Relaxed structures: YCu

In YCu, every Y atom was replaced by Sc or Pd. Each began in the structure of YCu, and the atoms and the lattice relaxed within its symmetry.

YCu (Pm-3m), relaxed in LDA (VASP):
{"group": "Pm-3m", "cell": {"a": 3.388}, "sites": [["Cu", "1b", 0.5, 0.5, 0.5], ["Y", "1a", 0, 0, 0]]}

ScCu (Pm-3m), relaxed in LDA (VASP):
{"group": "Pm-3m", "cell": {"a": 3.174}, "sites": [["Cu", "1b", 0.5, 0.5, 0.5], ["Sc", "1a", 0, 0, 0]]}

ScCu (Pm-3m), held on the lattice of YCu, relaxed in LDA (VASP):
{"group": "Pm-3m", "cell": {"a": 3.388}, "sites": [["Cu", "1b", 0.5, 0.5, 0.5], ["Sc", "1a", 0, 0, 0]]}

ScCu (Pm-3m), held on the lattice of YCu, relaxed in r2SCAN (our DFT code):
{"group": "Pm-3m", "cell": {"a": 3.466}, "sites": [["Cu", "1b", 0.5, 0.5, 0.5], ["Sc", "1a", 0, 0, 0]]}

ScCu (Pm-3m), held on the lattice of YCu, relaxed in AM05 (SIESTA):
{"group": "Pm-3m", "cell": {"a": 3.4}, "sites": [["Cu", "1b", 0.5, 0.5, 0.5], ["Sc", "1a", 0, 0, 0]]}
